Computed properties of HfTi2Fe3IrRh2Ga3 (Cm)

This crystal was derived from HfFeCoGa (F-43m) by replacing 66.7% of the Hf by Ti in an ordered pattern, then replacing Co by Rh, then replacing 33.3% of the Rh by Ir in an ordered pattern.

How was it computed?
Structure relaxed by r2SCAN in our DFT code. Relaxed separately: the hybrid HSE06 (our DFT code) and PBEsol (our DFT code).

Computing times, on virtual CPUs of a shared AMD EPYC server
Method | k-points | One run
r2SCAN (our DFT code) | 8×8×8 | 2.9 min on 4 CPUs
r2SCAN (VASP) | 8×8×8 | not given
PBEsol (our DFT code) | 8×8×8 | 2.4 min on 2 CPUs
OFR2 (VASP) | 8×8×8 | not given
r2SCAN (our DFT code, second run) | 8×8×8 | 2.1 min on 2 CPUs
HISS (our DFT code) | 8×8×8 | 2.7 min on 16 CPUs
HSE06 (our DFT code) | 8×8×8 | 2.2 min on 16 CPUs
One run is the wall time to compute the 12-atom cell from scratch, at fixed geometry with those k-points, plus any analysis of its bands, orbitals and charges, which differs between methods.

The properties listed below are for a state with no moment on Fe. Spin-orbit coupling is left out of the properties listed below, though the crystal holds Ir. The density of states is a broadened average over interpolated bands, and can be 20% or more from the value at the Fermi level itself.

What does the calculation predict?
Method | Band gap (eV) | Formation energy (eV/atom) | Volume per atom (Å³) | Density of states within 0.4 eV of E_F (states/eV per atom)
r2SCAN | 0.02 | −0.574 | 13.51 | n/a
HSE06 | 0.92 | −0.574 | 13.50 | n/a
PBEsol | 0.00 | −0.654 | 13.32 | 0.31

The hybrid HISS in our DFT code disagrees on the band gap, giving 1.38 eV.

What is known of its stability?
At 0 K, the machine-learned potential MACE-MPA-0 finds no imaginary vibration in a supercell of 48 atoms.

Where are the atoms?
The crystal is monoclinic (Cm). Its primitive cell in extended XYZ format, in Å:
12
Lattice="0 -2.9993 2.9993 -6.0062 0.0015 0.0015 -3.0008 -3.0006 -5.9999" pbc="T T T"
Fe -7.537 -4.467 -4.467
Fe -4.527 -4.526 -1.526
Fe -1.442 -1.508 -1.508
Ir -7.479 -4.526 -1.527
Rh -4.56 -1.497 -1.497
Rh -4.474 -4.476 -4.476
Ga -6.011 -2.994 0.006
Ga -2.988 -0.008 -0.008
Ga -3.009 -2.994 -2.994
Ti -3.003 -5.992 -2.993
Ti -6.003 -3.009 -3.009
Hf -3.005 -2.994 0.005